Relaxed structures: Se

In strained Se, one Se atom in 27 was replaced by Cl, As or Bi. All runs used one cell of 27 atoms, in which the atoms and the lattice normal to the strained plane relaxed.

Se (P3121), under +3% of biaxial strain in the (0001) plane, relaxed in PBE+D3(BJ) (GPAW):
{"group": "P3_121", "cell": {"a": 4.183, "c": 5.049}, "sites": [["Se", "3a", 0, 0.2415, "2/3"]]}

Cl substituting for Se in Se (P3121), under +3% of biaxial strain in the (0001) plane, 1 in 27, relaxed in PBE+D3(BJ) (GPAW):
27
Lattice="6.2214 3.5919 4.9368 0.0531 7.2755 -5.0689 -6.3273 3.5918 5.0689" pbc="T T T"
Cl 0.37 6.686 -3.394
Se 0.566 8.585 -1.4
Se 3.244 7.221 -0.059
Se 1.171 3.584 0.014
Se -0.999 7.293 0.014
Se 0.893 10.568 0.018
Se -3.239 10.754 -0.041
Se 2.686 2.616 1.646
Se 4.86 6.409 1.566
Se 2.63 9.829 1.571
Se -1.578 2.693 1.675
Se -3.658 6.294 1.675
Se 0.477 6.4 1.68
Se -1.741 9.842 1.652
Se 2.915 4.49 3.2
Se 2.55 11.624 3.203
Se -3.706 8.058 3.347
Se 0.451 8.167 3.337
Se 4.82 8.162 3.259
Se -1.636 11.648 3.277
Se -1.707 4.379 3.416
Se 4.795 3.782 4.618
Se 3.247 7.239 4.871
Se 1.061 10.809 4.94
Se -1.112 7.264 4.95
Se 0.405 6.359 6.607
Se 0.369 8.083 8.272

As substituting for Se in Se (P3121), under +3% of biaxial strain in the (0001) plane, 1 in 27, relaxed in PBE+D3(BJ) (GPAW):
27
Lattice="6.3177 3.6475 5.0712 -0.0432 7.2199 -4.963 -6.2311 3.6474 4.963" pbc="T T T"
As 0.56 6.208 -3.297
Se 0.546 8.05 -1.662
Se -0.998 7.191 0.024
Se 1.054 3.603 0.05
Se 3.174 7.245 0.09
Se 5.29 10.789 0.14
Se -3.375 10.756 0.17
Se 2.594 2.791 1.736
Se -1.633 2.862 1.666
Se -3.631 6.322 1.666
Se 0.501 6.344 1.72
Se 4.773 6.454 1.733
Se -1.673 9.977 1.708
Se 2.589 10.033 1.705
Se -3.619 8.105 3.343
Se 4.95 8.318 3.271
Se -1.664 4.534 3.365
Se 2.603 4.58 3.378
Se 0.533 8.143 3.355
Se -1.558 11.758 3.351
Se 2.656 11.773 3.391
Se 1.078 3.7 5.026
Se -0.972 7.274 5.049
Se 3.252 7.372 5.039
Se 1.137 10.851 5.061
Se 0.601 6.402 6.684
Se 0.617 8.124 8.38

Bi substituting for Se in Se (P3121), under +3% of biaxial strain in the (0001) plane, 1 in 27, relaxed in PBE+D3(BJ) (GPAW):
27
Lattice="6.3071 3.6414 5.1183 -0.0329 7.2259 -5.0366 -6.2414 3.6414 5.0366" pbc="T T T"
Bi 0.611 6.136 -3.349
Se 0.53 8.225 -1.561
Se 1.05 3.582 0.027
Se -1.004 7.226 0.034
Se 3.162 7.267 0.059
Se -3.273 10.782 0.15
Se -1.616 2.825 1.688
Se -3.565 6.2 1.688
Se 0.505 6.35 1.714
Se 4.735 6.421 1.713
Se -1.632 9.989 1.745
Se 2.585 10.081 1.683
Se 2.547 2.814 1.774
Se -1.588 4.55 3.34
Se 4.869 8.238 3.308
Se 2.522 4.643 3.396
Se -3.583 7.996 3.391
Se 0.538 8.105 3.389
Se -1.578 11.775 3.399
Se 2.669 11.762 3.43
Se 5.182 3.666 5.018
Se 1.048 3.792 5.098
Se -0.959 7.241 5.105
Se 1.196 10.756 5.103
Se 3.182 7.304 5.155
Se 0.577 6.392 6.78
Se 0.573 8.136 8.46
